Relaxed structures: Sc3MoN4

Films of Sc3MoN4 were cut with (010) or (110) faces. Each has the bulk's composition, and bare surfaces. Indices refer to the conventional cell of the ordered crystal (P2/c). On the cubic axes of the simpler crystal in which Sc and Mo aren't told apart, (010) is of the type {110} and (110) is of the type {210}. The in-plane lattice was held at the bulk's, and all atoms relaxed.

The (010) surface of Sc3MoN4 (P2/c), 12.4 Å film, relaxed in r2SCAN:
32
Lattice="5.3574 0.0027 0 -1.7911 5.1482 0 0 0 23.9155" pbc="T T F"
Sc 4.018 0.002 6.644
N 2.252 1.363 6.615
Sc 0.444 2.575 6.621
N 3.993 3.789 6.615
Sc 1.339 0.001 7.993
N 4.904 1.264 7.974
Mo 3.123 2.576 8.019
N 1.341 3.888 7.974
Mo 0.444 2.575 9.478
Sc 4.018 0.002 9.641
N 2.231 1.3 9.609
N 4.014 3.853 9.609
Sc 1.339 0.001 11.155
N 4.9 1.299 11.158
Sc 3.123 2.576 11.205
N 1.345 3.853 11.158
Sc 0.444 2.575 12.71
Sc 4.018 0.002 12.761
N 2.221 1.298 12.757
N -1.333 3.852 12.757
Sc 1.339 0.001 14.275
N -0.448 1.298 14.307
N 1.336 3.851 14.307
Mo 3.123 2.576 14.438
Sc 4.018 0.002 15.923
N 2.225 1.263 15.942
Mo 0.444 2.575 15.897
N -1.337 3.887 15.942
Sc 1.339 0.001 17.271
N -0.427 1.362 17.301
Sc 3.123 2.576 17.295
N 1.314 3.787 17.301

The (010) surface of Sc3MoN4 (P2/c), 12.4 Å film, relaxed in PBEsol:
32
Lattice="5.3259 0 0 -1.7831 5.1082 0 0 0 23.9155" pbc="T T F"
Sc 0.44 2.554 6.648
Sc 3.994 0 6.688
N 2.237 1.353 6.652
N 3.968 3.755 6.652
Sc 1.331 0 8.032
N 4.875 1.264 8.016
N 1.331 3.844 8.016
Mo 3.103 2.554 8.052
Mo 0.44 2.554 9.518
N 2.218 1.289 9.626
N 3.988 3.819 9.626
Sc 3.994 0 9.655
Sc 1.331 0 11.164
N -0.451 1.293 11.161
Sc 3.103 2.554 11.206
N 1.331 3.815 11.161
Sc 0.44 2.554 12.71
Sc 3.994 0 12.751
N 2.212 1.293 12.755
N -1.332 3.815 12.755
Sc 1.331 0 14.26
N -0.445 1.289 14.289
N 1.325 3.819 14.289
Mo 3.103 2.554 14.398
Sc 3.994 0 15.883
N 2.212 1.264 15.899
Mo 0.44 2.554 15.864
N -1.332 3.844 15.899
Sc 1.331 0 17.227
N -0.425 1.353 17.264
Sc 3.103 2.554 17.267
N 1.305 3.755 17.264

The (110) surface of Sc3MoN4 (P2/c), 7.9 Å film, relaxed in r2SCAN:
32
Lattice="5.3574 0.0017 0 -1.7911 8.1153 0 0 0 19.989" pbc="T T F"
N 1.408 6.626 6.421
N -0.347 2.544 6.521
Sc 4.144 0.497 6.592
Sc 0.502 4.629 6.573
N 2.151 3.963 7.546
Sc 1.266 1.808 7.562
N -1.385 7.805 7.556
Mo 2.82 6.002 7.68
Sc 3.989 3.057 8.328
N 3.144 0.996 8.399
N -0.486 5.073 8.409
Mo 0.589 7.005 8.36
N 0.45 2.2 9.483
Sc 4.906 0.213 9.551
Sc 1.286 4.209 9.565
N 2.222 6.274 9.565
Sc 2.246 1.365 10.438
N 3.138 3.42 10.424
Sc 4.074 5.485 10.424
N -0.447 7.492 10.506
N 4.007 0.583 11.59
Mo -0.586 2.687 11.629
N 0.489 4.619 11.58
Sc 1.372 6.637 11.661
Mo 2.54 3.692 12.309
N 1.388 1.888 12.433
N 3.21 5.731 12.443
Sc -1.263 7.884 12.427
Sc 3.007 1.081 13.397
Sc -0.499 5.063 13.416
N 0.35 7.148 13.468
N 3.953 3.068 13.568

The (110) surface of Sc3MoN4 (P2/c), 7.9 Å film, relaxed in PBEsol:
32
Lattice="5.3259 0 0 -1.7831 8.0491 0 0 0 19.989" pbc="T T F"
N -0.35 2.528 6.547
N 1.385 6.575 6.509
Sc 4.127 0.503 6.621
Sc 0.492 4.586 6.592
N 2.145 3.937 7.545
Sc 1.262 1.797 7.594
N -1.368 7.749 7.564
Mo 2.844 5.938 7.723
N 3.129 0.972 8.414
Sc 3.962 3.033 8.366
N -0.48 5.035 8.414
Mo 0.529 6.966 8.416
N 0.447 2.187 9.504
Sc 4.875 0.204 9.557
Sc 1.288 4.186 9.562
N 2.205 6.225 9.582
Sc 2.234 1.36 10.432
N 3.121 3.388 10.407
Sc 4.038 5.426 10.427
N -0.447 7.426 10.485
N 3.98 0.592 11.575
Mo -0.529 2.647 11.573
N 0.48 4.577 11.575
Sc 1.364 6.579 11.623
Mo 2.482 3.675 12.266
N 1.368 1.864 12.425
N 3.181 5.675 12.444
Sc -1.262 7.815 12.395
Sc 2.982 1.061 13.368
Sc -0.492 5.026 13.397
N 0.35 7.085 13.442
N 3.941 3.038 13.48
